Relaxed structures: Cd2PI

Films of Cd2PI with (11-20) faces were cut to different thicknesses. Each has the bulk's composition, and bare surfaces. Indices refer to the conventional cell of the ordered crystal (P3m1). The in-plane lattice was held at the bulk's, and all atoms relaxed.

Cd2PI (P3m1), relaxed in r2SCAN (VASP):
{"group": "P3m1", "cell": {"a": 4.387, "c": 7.726}, "sites": [["Cd", "1a", 0, 0, 0.5767], ["Cd", "1c", "2/3", "1/3", 0.9164], ["I", "1c", "2/3", "1/3", 0.3672], ["P", "1a", 0, 0, 0.8937]]}

The (11-20) surface of Cd2PI (P3m1), 4.3 Å film, relaxed in r2SCAN (VASP):
8
Lattice="7.5993 0 0 0 7.7274 0 0 0 15.1744" pbc="T T F"
P 3.649 0.904 6.081
I 1.248 4.988 6.65
Cd 3.523 3.221 6.862
Cd 1.713 0.515 7.545
Cd 5.512 0.515 7.629
Cd 7.322 3.221 8.313
I 5.047 4.988 8.525
P 7.449 0.904 9.094

The (11-20) surface of Cd2PI (P3m1), 4.3 Å film, relaxed in PBEsol (GPAW):
8
Lattice="7.5148 0 0 0 7.564 0 0 0 15.1744" pbc="T T F"
P 3.6 0.861 6.073
I 1.247 4.914 6.685
Cd 3.487 3.153 6.875
Cd 1.686 0.497 7.549
Cd 5.443 0.497 7.626
Cd 7.244 3.153 8.3
I 5.005 4.914 8.49
P 7.357 0.861 9.101

The (11-20) surface of Cd2PI (P3m1), 6.5 Å film, relaxed in r2SCAN (VASP):
12
Lattice="7.5993 0 0 0 7.7274 0 0 0 17.3488" pbc="T T F"
P 3.969 0.855 6.249
I 1.251 4.952 6.482
Cd 3.483 3.198 6.693
Cd 1.666 0.507 7.04
Cd 4.787 0.666 8.674
P 7.429 0.901 8.674
Cd 7.596 3.385 8.674
I 5.044 4.91 8.674
Cd 1.666 0.507 10.309
Cd 3.483 3.198 10.656
I 1.251 4.952 10.867
P 3.969 0.855 11.1

The (11-20) surface of Cd2PI (P3m1), 6.5 Å film, relaxed in PBEsol (GPAW):
12
Lattice="7.5148 0 0 0 7.564 0 0 0 17.3488" pbc="T T F"
P 3.939 0.819 6.26
I 1.238 4.878 6.522
Cd 3.436 3.134 6.748
Cd 1.658 0.479 7.074
Cd 4.717 0.636 8.674
P 7.329 0.86 8.674
Cd 7.51 3.323 8.674
I 4.99 4.834 8.674
Cd 1.658 0.479 10.275
Cd 3.436 3.134 10.601
I 1.238 4.878 10.827
P 3.939 0.819 11.089

The (11-20) surface of Cd2PI (P3m1), 8.7 Å film, relaxed in r2SCAN (VASP):
16
Lattice="7.5993 0 0 0 7.7274 0 0 0 19.5232" pbc="T T F"
P 3.884 0.84 6.119
I 1.244 4.961 6.543
Cd 3.467 3.175 6.662
Cd 1.745 0.497 7.278
Cd 4.992 0.66 8.394
Cd 7.585 3.343 8.602
I 5.036 4.894 8.586
P 7.512 0.886 8.87
P 3.712 0.886 10.654
Cd 3.785 3.343 10.922
I 1.236 4.894 10.937
Cd 1.192 0.66 11.129
Cd 5.545 0.497 12.245
Cd 7.267 3.175 12.861
I 5.043 4.961 12.98
P 0.084 0.84 13.404

The (11-20) surface of Cd2PI (P3m1), 8.7 Å film, relaxed in PBEsol (GPAW):
16
Lattice="7.5148 0 0 0 7.564 0 0 0 19.5232" pbc="T T F"
P 3.846 0.806 6.134
I 1.239 4.891 6.622
Cd 3.431 3.113 6.729
Cd 1.73 0.482 7.309
Cd 4.921 0.626 8.404
Cd 7.5 3.279 8.642
I 4.986 4.816 8.599
P 7.416 0.837 8.885
P 3.659 0.837 10.638
Cd 3.742 3.279 10.881
I 1.229 4.816 10.925
Cd 1.164 0.626 11.12
Cd 5.487 0.482 12.214
Cd 7.188 3.113 12.794
I 4.997 4.891 12.901
P 0.088 0.806 13.389
